Relaxed structures: SrAl2TiO6

In SrAl2TiO6, every Al atom was replaced by Sc, Fe or La. Each began in the structure of SrAl2TiO6, and the atoms and the lattice relaxed within its symmetry.

SrAl2TiO6 (R32), unstable to distortion according to a learned potential, relaxed in PBEsol (VASP):
{"group": "R32", "cell": {"a": 5.192, "c": 12.908}, "sites": [["Al", "6c", 0, 0, 0.2554], ["O", "9d", 0, 0.4474, 0], ["O", "9e", 0, 0.633, 0.5], ["Sr", "3a", 0, 0, 0], ["Ti", "3b", 0, 0, 0.5]]}

SrFe2TiO6 (R32), held on the lattice of SrAl2TiO6, spin-polarized, relaxed in PBEsol (VASP):
{"group": "R32", "cell": {"a": 5.192, "c": 12.908}, "sites": [["Fe", "6c", 0, 0, 0.2522], ["O", "9d", 0, 0.4479, 0], ["O", "9e", 0, 0.638, 0.5], ["Sr", "3a", 0, 0, 0], ["Ti", "3b", 0, 0, 0.5]]}
